Computed properties of CaTiPt6 (P4/mmm)

This crystal was modelled from MgTiPt6 (P4/mmm) by replacing Mg by Ca.

Method
r2SCAN: meta-GGA DFT (VASP), gave the structure
PBEsol: plane-wave DFT (VASP), relaxed for itself
PET-OMat-S: machine-learned potential, relaxed for itself

Computing times, on virtual CPUs of a shared Intel Xeon server
Method | k-points | One run
r2SCAN (VASP) | 10×10×5 | not given
r2SCAN (GPAW) | 10×10×5 | 3.4 min on 8 CPUs
PBEsol (VASP) | 10×10×5 | not given
rMS-RPBEl (VASP) | 10×10×5 | not given
PET-OMat-S | n/a | under 1 s on 1 CPU
One run is the wall time to compute the 8-atom cell from scratch, at fixed geometry with those k-points, plus any analysis of its bands, orbitals and charges, which differs between methods.

The density of states is a broadened average over interpolated bands, and can be 20% or more from the value at the Fermi level itself.

Structure
The crystal is tetragonal (P4/mmm). Its primitive cell in POSCAR format:
CaTiPt6
1.0
3.9955 0 0
0 3.9955 0
0 0 7.9832
Ca Ti Pt
1 1 6
Direct
0 0 0
0 0 0.5
0.5 0.5 0
0.5 0.5 0.5
0 0.5 0.2661
0 0.5 0.7339
0.5 0 0.2661
0.5 0 0.7339

Properties
Formation energy (eV/atom): r2SCAN gives −0.811, PBEsol gives −0.757, PET-OMat-S gives −0.754
Volume per atom (Å³): r2SCAN gives 15.93, PBEsol gives 15.54, PET-OMat-S gives 16.25
Bulk modulus (GPa): PET-OMat-S gives 170
Density of states at E_F (states/eV per atom): r2SCAN gives 0.70, PBEsol gives 0.68

It has no band gap in r2SCAN, and the states at the Fermi level are mainly Pt d.

Stability
At 0 K, PET-OMat-S finds no imaginary vibration in a supercell of 32 atoms.